Relaxed structures from a DFT study of GaN (P63mc) with Mg on 2.08% of the Ga sites (9.2×10²⁰ cm⁻³); periodic array of neutral dopants, at the undoped r2SCAN lattice

They can include metastable forms, forms that only their symmetry keeps from distorting, and reference structures, such as a clean host or a free molecule. Many lattices were held, and may come from another functional.

A doped cell (47 Ga, 1 Mg and 48 N atoms), relaxed in r2SCAN on the undoped crystal's lattice:
96
Lattice="0 0 10.3689 0 11.0292 0 -9.5516 5.5146 0" pbc="T T T"
Ga -3.186 1.839 0
Ga 0 1.838 0.003
Ga -4.775 4.595 0
Ga -1.593 4.597 0
Ga -6.366 7.353 0
Ga 0 7.354 0
Ga -7.958 10.112 0
Ga -4.776 10.11 0
Ga -1.593 10.108 0
Ga -7.959 15.623 0
N -3.191 1.843 1.947
N -1.599 4.599 1.947
N -6.361 7.357 1.947
N -7.952 10.114 1.947
N -1.591 10.102 1.947
N -7.96 15.617 1.947
N 0 1.838 1.961
N -4.778 4.597 1.954
N -3.184 7.353 1.951
N 0 7.351 1.954
N -4.774 10.111 1.954
N -6.368 12.867 1.951
Ga -3.184 3.676 2.595
Ga 0 3.687 2.603
Ga -7.95 6.428 2.603
Ga -4.776 6.435 2.595
Ga -1.593 6.433 2.595
Ga -6.368 9.191 2.595
Ga -3.183 9.19 2.595
Ga 0 9.191 2.595
Ga -7.958 11.948 2.595
Ga -4.776 11.95 2.595
Ga -1.602 11.943 2.603
Ga -6.369 14.705 2.595
N -3.183 3.676 4.547
N 0 3.76 4.518
N -7.888 6.392 4.518
N -4.761 6.431 4.546
N -1.597 6.448 4.546
N -6.369 9.19 4.547
N -3.194 9.179 4.546
N 0 9.192 4.547
N -4.791 11.946 4.546
N -1.664 11.907 4.518
N -7.954 11.963 4.546
N -6.358 14.694 4.546
Mg 0 1.838 5.17
Ga -7.95 4.604 5.178
Ga -4.773 4.594 5.182
Ga -1.579 4.6 5.178
Ga -6.371 7.34 5.178
Ga -3.184 7.353 5.189
Ga 0 7.356 5.182
Ga -7.972 10.114 5.178
Ga -4.779 10.108 5.182
Ga -1.602 10.119 5.178
Ga -6.368 12.867 5.189
Ga -3.181 12.854 5.178
N -7.957 4.594 7.139
N -4.776 4.595 7.136
N -1.592 4.598 7.139
N -6.366 7.351 7.139
N -3.184 7.353 7.142
N 0 7.353 7.136
N -7.96 10.113 7.139
N -4.776 10.11 7.136
N -1.594 10.109 7.139
N -6.368 12.867 7.142
N -3.186 12.866 7.139
N 0 1.838 7.208
Ga -1.579 0.927 7.78
Ga -6.369 3.678 7.775
Ga -3.181 3.675 7.771
Ga 0 3.661 7.78
Ga -7.973 6.441 7.78
Ga -4.778 6.434 7.775
Ga -1.591 6.432 7.775
Ga -6.37 9.19 7.771
Ga -3.183 9.193 7.775
Ga 0 9.194 7.771
Ga -7.961 11.947 7.775
Ga -4.774 11.948 7.775
N -6.365 3.675 9.729
N -3.185 3.677 9.726
N 0 3.684 9.743
N -7.953 6.43 9.743
N -4.774 6.432 9.729
N -1.592 6.436 9.729
N -6.367 9.192 9.726
N -3.186 9.19 9.729
N 0 9.19 9.726
N -4.778 11.947 9.729
N -1.598 11.945 9.743
N -7.96 11.951 9.729
Ga -3.184 7.353 10.368
Ga -6.368 12.867 10.368
